Relaxed structures: BaHfS3

One point defect at a time was put into BaHfS3: S vacancy; Hf vacancy; Hf-on-Ba antisite. The perfect cell has 40 atoms. Its lattice was held, and the atoms relaxed.

BaHfS3 (Pm-3m), relaxed in PBE:
{"group": "Pm-3m", "cell": {"a": 5.011}, "sites": [["Ba", "1b", 0.5, 0.5, 0.5], ["Hf", "1a", 0, 0, 0], ["S", "3d", 0, 0, 0.5]]}

A neutral S vacancy in BaHfS3 (Pm-3m), 40-atom cell, relaxed in PBE:
{"group": "P4/mmm", "cell": {"a": 10.023, "c": 10.023}, "sites": [["Ba", "4j", 0.2633, 0.2633, 0], ["Ba", "4k", 0.2658, 0.2658, 0.5], ["Hf", "2g", 0, 0, 0.2631], ["Hf", "2h", 0.5, 0.5, 0.2503], ["Hf", "4i", 0, 0.5, 0.2463], ["S", "1b", 0, 0, 0.5], ["S", "1c", 0.5, 0.5, 0], ["S", "1d", 0.5, 0.5, 0.5], ["S", "2e", 0, 0.5, 0.5], ["S", "2f", 0, 0.5, 0], ["S", "8s", 0, 0.2446, 0.2248], ["S", "8t", 0.2499, 0.5, 0.253]]}

A neutral Hf vacancy in BaHfS3 (Pm-3m), 40-atom cell, relaxed in PBE:
{"group": "Pm-3m", "cell": {"a": 10.023}, "sites": [["Ba", "8g", 0.2355, 0.2355, 0.2355], ["Hf", "1b", 0.5, 0.5, 0.5], ["Hf", "3c", 0, 0.5, 0.5], ["Hf", "3d", 0, 0, 0.5], ["S", "6e", 0, 0, 0.2517], ["S", "6f", 0.2496, 0.5, 0.5], ["S", "12h", 0, 0.2507, 0.5]]}

A neutral Hf-on-Ba antisite in BaHfS3 (Pm-3m), 40-atom cell, relaxed in PBE:
{"group": "Pm-3m", "cell": {"a": 10.023}, "sites": [["Ba", "1b", 0.5, 0.5, 0.5], ["Ba", "3c", 0, 0.5, 0.5], ["Ba", "3d", 0, 0, 0.5], ["Hf", "1a", 0, 0, 0], ["Hf", "8g", 0.2488, 0.2488, 0.2488], ["S", "12i", 0, 0.2343, 0.2343], ["S", "12j", 0.2456, 0.2456, 0.5]]}
